Computed properties of NaYSi2O6 (P4/mmm)

NaYSi2O6 was built from NaYSn2O6 (P4/mmm; itself made from CaTiO3 by substitution) by replacing Sn by Si.

VASP relaxed the cell in PBEsol, with PBE PAW potentials (O, Na_pv, Si, Y_sv), a 520 eV cutoff, Gaussian smearing of 0.1 eV. A copy was also relaxed with the machine-learned potential SevenNet-l3i5.

Computing times, on virtual CPUs of a shared server
Method | k-points | One run
PBEsol (VASP) | 8×8×4 | 2.3 min on 1 CPU
SevenNet-l3i5 | n/a | 1.1 s on 1 CPU
One run is the wall time to compute the 10-atom cell from scratch, at fixed geometry with those k-points, plus any analysis of its bands, orbitals and charges, which differs between methods.

A machine-learned potential finds that this structure, once disturbed, distorts and gains at least 5 meV per atom.

Property | Method and value
Band gap (eV) | PBEsol gives 4.01
Formation energy (eV/atom) | PBEsol gives −2.877, SevenNet-l3i5 gives −2.671
Volume per atom (Å³) | PBEsol gives 9.04, SevenNet-l3i5 gives 9.30
Bulk modulus (GPa) | SevenNet-l3i5 gives 215
Harmonic-mean electron mass (m_e) | PBEsol gives 0.411

In PBEsol the gap is indirect; the valence edge is mainly O p; the conduction edge is mainly Si s and O s.

At 0 K, SevenNet-l3i5 finds it unstable, with imaginary vibration in a supercell of 40 atoms (down to 107i cm⁻¹).

{"space_group": "P4/mmm (No. 123)", "abc_angstrom": [3.549, 3.549, 7.18], "angles": [90, 90, 90], "sites": [["O", "4i", 0, 0.5, 0.2356], ["O", "1a", 0, 0, 0], ["O", "1b", 0, 0, 0.5], ["Na", "1d", 0.5, 0.5, 0.5], ["Y", "1c", 0.5, 0.5, 0], ["Si", "2g", 0, 0, 0.2623]]}